Computed properties of Ag2Cu2Al7In (Fmm2)

This crystal was derived from AgCuGa4 (P4/mmm) by replacing Ga by In, then replacing 87.5% of the In by Al in an ordered pattern.

Structure relaxed by r2SCAN in our DFT code. Relaxed separately: the hybrid HSE06 (our DFT code) and PBEsol (our DFT code).

Computing times, on virtual CPUs of a shared AMD EPYC server
Method | k-points | One run
r2SCAN (our DFT code) | 5×5×5 | 71 s on 1 CPU
PBEsol (our DFT code) | 5×5×5 | 41 s on 1 CPU
HSE06 (our DFT code) | 5×5×5 | 1.7 min on 4 CPUs
One run is the wall time to compute the 12-atom cell from scratch, at fixed geometry with those k-points, plus any analysis of its bands, orbitals and charges, which differs between methods.

HSE06 tends to make a metal's bands too wide and its moments too large, so a GGA is often nearer to measurement. The density of states is a broadened average over interpolated bands, and can be 20% or more from the value at the Fermi level itself.

Formation energy (eV/atom): r2SCAN gives −0.080, HSE06 gives −0.049, PBEsol gives −0.079
Volume per atom (Å³): r2SCAN gives 17.70, HSE06 gives 17.91, PBEsol gives 17.54
Bulk modulus (GPa): HSE06 gives 85, PBEsol gives 93
Density of states within 0.4 eV of E_F (states/eV per atom): r2SCAN gives 0.26, HSE06 gives 0.24, PBEsol gives 0.29

It has no band gap in r2SCAN, and the states at the Fermi level are mainly Al p. It has none in HSE06 either. VdW-DF2 in the program VASP disagrees on the volume per atom, giving 19.79 Å³.

At 0 K, r2SCAN finds no imaginary vibration at the zone centre. Its r2SCAN energy of mixing from AgCuIn4 and AgCuAl4 in the P4/mmm structure is +25 meV/atom.

The crystal is orthorhombic (Fmm2). Its primitive cell in POSCAR format:
Ag2Cu2Al7In
1.0
-4.1587 -4.1628 0
4.1587 -4.1628 0
-4.1587 0 6.1343
Cu Al In Ag
2 7 1 2
Direct
0.0034 0.9966 0.0074
0.4893 0.5107 0.0074
0.6359 0.8641 0.2281
0.1359 0.3641 0.2281
0.3637 0.1363 0.7727
0.8637 0.6363 0.7727
0.6363 0.3637 0.2274
0.1334 0.8666 0.2332
0.3625 0.6375 0.775
0.8689 0.1311 0.7622
0.2639 0.2569 0.493
0.7431 0.7361 0.493